Relaxed structures: CsLiZrF6

In CsLiZrF6, every Cs atom was replaced by K or Rb. Each began in the structure of CsLiZrF6, and the atoms and the lattice relaxed within its symmetry.

CsLiZrF6 (P312), relaxed in SCAN+rVV10 (VASP):
{"group": "P312", "cell": {"a": 5.388, "c": 6.444}, "sites": [["Cs", "1a", 0, 0, 0], ["F", "6l", 0.3912, 0.0006, 0.3227], ["Li", "1d", "1/3", "2/3", 0.5], ["Zr", "1f", "2/3", "1/3", 0.5]]}

CsLiZrF6 (P312), relaxed in r2SCAN+D3(BJ)-ATM (our DFT code):
{"group": "P312", "cell": {"a": 5.427, "c": 6.489}, "sites": [["Cs", "1a", 0, 0, 0], ["F", "6l", 0.3932, 0.0034, 0.3237], ["Li", "1d", "1/3", "2/3", 0.5], ["Zr", "1f", "2/3", "1/3", 0.5]]}

CsLiZrF6 (P312), relaxed in SCAN0 (VASP):
{"group": "P312", "cell": {"a": 5.413, "c": 6.465}, "sites": [["Cs", "1a", 0, 0, 0], ["F", "6l", 0.3929, 0.0034, 0.3245], ["Li", "1d", "1/3", "2/3", 0.5], ["Zr", "1f", "2/3", "1/3", 0.5]]}

CsLiZrF6 (P312), relaxed in LDA (SIESTA):
{"group": "P312", "cell": {"a": 5.343, "c": 6.248}, "sites": [["Cs", "1a", 0, 0, 0], ["F", "6l", 0, 0.3928, 0.3173], ["Li", "1d", "1/3", "2/3", 0.5], ["Zr", "1f", "2/3", "1/3", 0.5]]}

KLiZrF6 (P312), relaxed in SCAN+rVV10 (VASP):
{"group": "P312", "cell": {"a": 5.331, "c": 5.62}, "sites": [["F", "6l", 0.0001, 0.3761, 0.301], ["K", "1a", 0, 0, 0], ["Li", "1d", "1/3", "2/3", 0.5], ["Zr", "1f", "2/3", "1/3", 0.5]]}

KLiZrF6 (P312), relaxed in r2SCAN+D3(BJ)-ATM (our DFT code):
{"group": "P312", "cell": {"a": 5.362, "c": 5.676}, "sites": [["F", "6l", 0.3776, 0.0024, 0.3025], ["K", "1a", 0, 0, 0], ["Li", "1d", "1/3", "2/3", 0.5], ["Zr", "1f", "2/3", "1/3", 0.5]]}

KLiZrF6 (P312), relaxed in SCAN0 (VASP):
{"group": "P312", "cell": {"a": 5.348, "c": 5.66}, "sites": [["F", "6l", 0.3772, 0.0025, 0.3037], ["K", "1a", 0, 0, 0], ["Li", "1d", "1/3", "2/3", 0.5], ["Zr", "1f", "2/3", "1/3", 0.5]]}

KLiZrF6 (P312), relaxed in LDA (SIESTA):
{"group": "P312", "cell": {"a": 5.285, "c": 5.51}, "sites": [["F", "6l", 0.0006, 0.3761, 0.2978], ["K", "1a", 0, 0, 0], ["Li", "1d", "1/3", "2/3", 0.5], ["Zr", "1f", "2/3", "1/3", 0.5]]}

RbLiZrF6 (P312), relaxed in r2SCAN+D3(BJ)-ATM (our DFT code):
{"group": "P312", "cell": {"a": 5.391, "c": 6.052}, "sites": [["F", "6l", 0.385, 0.0028, 0.3129], ["Li", "1d", "1/3", "2/3", 0.5], ["Rb", "1a", 0, 0, 0], ["Zr", "1f", "2/3", "1/3", 0.5]]}

RbLiZrF6 (P312), relaxed in SCAN0 (VASP):
{"group": "P312", "cell": {"a": 5.376, "c": 6.037}, "sites": [["F", "6l", 0.3841, 0.0027, 0.3143], ["Li", "1d", "1/3", "2/3", 0.5], ["Rb", "1a", 0, 0, 0], ["Zr", "1f", "2/3", "1/3", 0.5]]}

RbLiZrF6 (P312), relaxed in LDA (SIESTA):
{"group": "P312", "cell": {"a": 5.308, "c": 5.874}, "sites": [["F", "6l", 0.0005, 0.3836, 0.3081], ["Li", "1d", "1/3", "2/3", 0.5], ["Rb", "1a", 0, 0, 0], ["Zr", "1f", "2/3", "1/3", 0.5]]}

RbLiZrF6 (P312), held on the lattice of CsLiZrF6, relaxed in SCAN+rVV10 (VASP):
{"group": "P312", "cell": {"a": 5.387, "c": 6.445}, "sites": [["F", "6l", 0.3817, 0.0035, 0.3233], ["Li", "1d", "1/3", "2/3", 0.5], ["Rb", "1a", 0, 0, 0], ["Zr", "1f", "2/3", "1/3", 0.5]]}

RbLiZrF6 (P312), held on the lattice of CsLiZrF6, relaxed in r2SCAN+D3(BJ)-ATM (our DFT code):
{"group": "P312", "cell": {"a": 5.427, "c": 6.489}, "sites": [["F", "6l", 0.3844, 0.0063, 0.3241], ["Li", "1d", "1/3", "2/3", 0.5], ["Rb", "1a", 0, 0, 0], ["Zr", "1f", "2/3", "1/3", 0.5]]}

RbLiZrF6 (P312), held on the lattice of CsLiZrF6, relaxed in SCAN0 (VASP):
{"group": "P312", "cell": {"a": 5.413, "c": 6.465}, "sites": [["F", "6l", 0.3844, 0.0063, 0.3249], ["Li", "1d", "1/3", "2/3", 0.5], ["Rb", "1a", 0, 0, 0], ["Zr", "1f", "2/3", "1/3", 0.5]]}

RbLiZrF6 (P312), held on the lattice of CsLiZrF6, relaxed in LDA (SIESTA):
{"group": "P312", "cell": {"a": 5.343, "c": 6.25}, "sites": [["F", "6l", 0.3811, 0.0031, 0.3187], ["Li", "1d", "1/3", "2/3", 0.5], ["Rb", "1a", 0, 0, 0], ["Zr", "1f", "2/3", "1/3", 0.5]]}
